Relaxed structures: CaMgCu

In CaMgCu, one Mg atom in 8 was replaced by Al or In. All runs used one cell of 24 atoms, in which the atoms and the lattice relaxed.

CaMgCu (Pbcm), relaxed in r2SCAN:
{"group": "Pbcm", "cell": {"a": 5.777, "b": 7.895, "c": 6.044}, "sites": [["Ca", "4d", 0.1453, 0.6, 0.75], ["Cu", "4d", 0.3525, 0.536, 0.25], ["Mg", "4c", 0.3802, 0.25, 0]]}

CaMgCu (Pbcm), relaxed in PBEsol:
{"group": "Pbcm", "cell": {"a": 5.699, "b": 7.85, "c": 5.99}, "sites": [["Ca", "4d", 0.1465, 0.6001, 0.75], ["Cu", "4d", 0.3507, 0.5371, 0.25], ["Mg", "4c", 0.3768, 0.25, 0]]}

CaMgCu (Pbcm), relaxed in r2SCAN+D3(BJ):
{"group": "Pbcm", "cell": {"a": 5.712, "b": 7.845, "c": 5.982}, "sites": [["Ca", "4d", 0.1455, 0.6002, 0.75], ["Cu", "4d", 0.3522, 0.5364, 0.25], ["Mg", "4c", 0.3777, 0.25, 0]]}

Al substituting for Mg in CaMgCu (Pbcm), 1 in 8, relaxed in r2SCAN:
24
Lattice="-5.7753 0.0093 5.9628 5.7753 0.0093 5.9628 -5.7753 7.877 0.0123" pbc="T T T"
Cu -3.736 4.243 1.465
Ca -4.979 7.064 1.513
Mg -3.592 2.036 2.986
Mg -2.2 5.912 2.991
Cu -9.44 7.578 4.34
Ca -0.835 0.775 4.466
Cu -2.029 3.675 4.492
Ca 0.846 4.735 4.468
Ca -4.979 4.761 4.468
Cu -3.736 7.582 4.516
Mg -7.984 5.924 5.922
Mg -3.572 1.979 5.966
Mg 2.248 1.979 5.966
Mg -2.209 5.91 6.022
Cu -2.029 0.282 7.439
Ca -6.604 3.162 7.457
Ca -0.835 3.182 7.465
Ca -4.93 7.099 7.476
Cu 3.699 0.219 7.606
Cu -3.665 4.256 7.604
Mg -3.592 1.921 8.945
Al -2.245 5.922 8.953
Cu -2.076 3.747 10.289
Ca -0.829 0.804 10.437

Al substituting for Mg in CaMgCu (Pbcm), 1 in 8, relaxed in PBEsol:
24
Lattice="-5.6988 0.0082 5.9174 5.6988 0.0082 5.9174 -5.6988 7.8278 0.0109" pbc="T T T"
Cu -3.694 4.222 1.456
Ca -4.908 7.018 1.504
Mg -3.563 2.016 2.963
Mg -2.15 5.875 2.967
Cu -9.331 7.522 4.313
Ca -0.83 0.766 4.432
Ca -4.908 4.732 4.429
Ca 0.84 4.707 4.434
Cu -1.992 3.64 4.453
Cu -3.694 7.528 4.478
Mg -3.542 1.965 5.92
Mg 2.199 1.965 5.92
Mg -7.86 5.888 5.881
Mg -2.161 5.87 5.97
Cu -1.992 0.29 7.387
Ca -6.523 3.14 7.4
Ca -0.83 3.165 7.408
Ca -4.859 7.051 7.417
Cu 3.663 0.228 7.539
Cu -3.632 4.236 7.538
Mg -3.563 1.914 8.877
Al -2.196 5.883 8.884
Cu -2.036 3.711 10.219
Ca -0.824 0.798 10.357

Al substituting for Mg in CaMgCu (Pbcm), 1 in 8, relaxed in r2SCAN+D3(BJ):
24
Lattice="-5.7111 0.0089 5.9027 5.7111 0.0089 5.9027 -5.7111 7.8293 0.0118" pbc="T T T"
Cu -3.694 4.218 1.451
Ca -4.921 7.02 1.497
Mg -3.565 2.02 2.956
Mg -2.161 5.876 2.96
Cu -9.343 7.531 4.309
Ca -0.826 0.773 4.421
Cu -2.006 3.65 4.445
Ca -4.921 4.733 4.423
Ca 0.836 4.707 4.423
Cu -3.694 7.534 4.469
Mg -3.545 1.966 5.906
Mg 2.207 1.966 5.906
Mg -7.881 5.889 5.864
Mg -2.17 5.872 5.959
Cu -2.006 0.283 7.366
Ca -6.533 3.141 7.378
Ca -0.826 3.16 7.391
Ca -4.875 7.055 7.4
Cu 3.663 0.225 7.516
Cu -3.632 4.231 7.514
Mg -3.565 1.913 8.855
Al -2.205 5.885 8.863
Cu -2.048 3.717 10.198
Ca -0.822 0.8 10.336

In substituting for Mg in CaMgCu (Pbcm), 1 in 8, relaxed in r2SCAN:
24
Lattice="-5.7705 -0.0002 5.999 5.7705 -0.0002 5.999 -5.7705 7.9279 -0.0003" pbc="T T T"
Cu -3.728 4.258 1.468
Ca -4.955 7.115 1.505
Mg -3.586 2.021 3.003
Mg -2.193 5.946 2.999
Ca -0.842 0.784 4.49
Cu -2.036 3.688 4.512
Ca 0.852 4.748 4.479
Ca -4.955 4.777 4.493
Cu -3.728 7.634 4.531
Cu -9.505 7.651 4.484
Mg -3.578 1.982 5.999
Mg 2.207 1.982 5.999
Mg -2.198 5.937 6.009
Mg -7.969 5.954 5.988
Cu -2.036 0.276 7.486
Cu 3.729 0.295 7.511
Ca -6.615 3.17 7.49
Ca -0.842 3.18 7.507
Cu -3.734 4.24 7.514
Ca -4.918 7.144 7.519
Mg -3.586 1.943 8.995
In -2.146 5.946 8.998
Ca -0.844 0.793 10.507
Cu -2.042 3.668 10.486

In substituting for Mg in CaMgCu (Pbcm), 1 in 8, relaxed in PBEsol:
24
Lattice="-5.694 -0.0013 5.9496 5.694 -0.0013 5.9496 -5.694 7.8777 -0.0016" pbc="T T T"
Cu -3.688 4.237 1.457
Ca -4.882 7.069 1.494
Mg -3.556 2.001 2.977
Mg -2.144 5.908 2.974
Cu -9.39 7.591 4.445
Ca -0.838 0.775 4.453
Cu -1.998 3.653 4.471
Ca -4.882 4.746 4.453
Cu -3.688 7.578 4.49
Mg -3.55 1.968 5.949
Mg 2.157 1.968 5.949
Mg -7.843 5.916 5.94
Mg -2.149 5.899 5.956
Cu -1.998 0.284 7.427
Cu 3.69 0.298 7.447
Ca -6.534 3.148 7.428
Ca -0.838 3.162 7.445
Cu -3.696 4.223 7.451
Ca -4.847 7.094 7.455
Mg -3.556 1.935 8.921
In -2.102 5.906 8.923
Ca -0.84 0.788 10.42
Cu -2.004 3.637 10.401
Ca -4.847 4.718 10.391

In substituting for Mg in CaMgCu (Pbcm), 1 in 8, relaxed in r2SCAN+D3(BJ):
24
Lattice="-5.7061 -0.0011 5.9407 5.7061 -0.0011 5.9407 -5.7061 7.8788 -0.0014" pbc="T T T"
Cu -3.687 4.234 1.453
Ca -4.897 7.07 1.49
Mg -3.559 2.006 2.973
Mg -2.155 5.909 2.969
Ca -0.833 0.781 4.447
Ca -4.897 4.747 4.448
Ca 0.842 4.719 4.435
Cu -9.403 7.601 4.444
Cu -2.012 3.661 4.467
Cu -3.687 7.583 4.486
Mg -3.553 1.969 5.94
Mg 2.166 1.969 5.94
Mg -7.865 5.916 5.93
Mg -2.159 5.9 5.949
Cu -2.012 0.276 7.414
Cu 3.689 0.298 7.433
Ca -6.542 3.148 7.417
Ca -0.833 3.156 7.434
Cu -3.697 4.215 7.435
Ca -4.864 7.097 7.445
Mg -3.559 1.931 8.907
In -2.107 5.907 8.91
Ca -0.836 0.788 10.405
Cu -2.017 3.639 10.388
